La2CoAlO6 (I4/m)

This crystal was modelled from La2FeAlO6 (I4/m; itself made from LaAlO3 by substitution) by replacing Fe by Co.

How was it computed?
Structure relaxed by r2SCAN in our DFT code. Relaxed separately: the hybrid HSE06 (our DFT code).

Computing times, on virtual CPUs of a shared AMD EPYC server
Method | k-points | One run
r2SCAN (our DFT code) | 8×8×8 | 72 s on 1 CPU
r2SCAN+rVV10 (our DFT code) | 8×8×8 | 44 s on 1 CPU
HSE06 (our DFT code) | 8×8×8 | 51 s on 8 CPUs
r2SCANh (VASP) | 3×3×3 | not given
HSE06 (Quantum ESPRESSO) | 5×5×5 | not given
RPA@r2SCAN (VASP) | n/a | not given
One run is the wall time to compute the 10-atom cell from scratch, at fixed geometry with those k-points, plus any analysis of its bands, orbitals and charges, which differs between methods. Semilocal runs correct the energies, forces and stresses of r2SCANh (VASP) for a coarse k-mesh, and a single run's time leaves them out. The RPA's time for a cell covers about twenty starts of its program, on the primitive cell and several k-meshes, which count as one run.

The properties listed below are for a state with no moment on Co.

What does the calculation predict?
Property | Method and value
Band gap (eV) | r2SCAN gives 1.78, HSE06 gives 4.06
Formation energy (eV/atom) | r2SCAN gives −3.092, HSE06 gives −2.968
Volume per atom (Å³) | r2SCAN gives 10.90, HSE06 gives 10.80
Highest TO phonon at Γ (cm⁻¹) | r2SCAN gives 761, HSE06 gives 777

In r2SCAN the gap is direct; the valence edge is mainly Co d and O p; the conduction edge is mainly Co d. In Quantum ESPRESSO, PBEsol gives a band gap of 0.95 eV (while in our DFT code it gives 0.84 eV). LDA in the program VASP disagrees on the band gap, giving 0.65 eV. PBEsol+SOC in the program VASP disagrees on the band gap, giving 0.72 eV. PBEsol+DMFT in the program w2dynamics has no result, as its moments came out too far above those with which the cell was relaxed.

What is known of its stability?
At 0 K, r2SCAN finds it unstable, with imaginary vibration at the zone centre (down to 34i cm⁻¹). The RPA's numerical error is about 5 meV per atom in a crystal with a clear gap and 15 in one without (40 in a magnetic metal), or at times three times that, so it doesn't resolve smaller differences. Its formation energies count from magnetic elements whose own energies can be 0.1 to 0.2 eV per atom off. In RPA@r2SCAN (VASP), at the r2SCAN geometry, this crystal's formation energy from the elements is −3.051 eV/atom.

Where are the atoms?
The crystal is tetragonal (I4/m). Its primitive cell in JSON:
{"lattice_angstrom": [[-2.6721, 2.6721, 3.8164], [2.6721, -2.6721, 3.8164], [2.6721, 2.6721, -3.8164]], "species": ["O", "O", "O", "O", "O", "O", "Al", "Co", "La", "La"], "fractional": [[0.7822, 0.2791, 0.0613], [0.2178, 0.7209, 0.9387], [0.2791, 0.2178, 0.497], [0.7209, 0.7822, 0.503], [0.751, 0.751, 0.0], [0.249, 0.249, 0.0], [0.0, 0.0, 0.0], [0.5, 0.5, 0.0], [0.75, 0.25, 0.5], [0.25, 0.75, 0.5]]}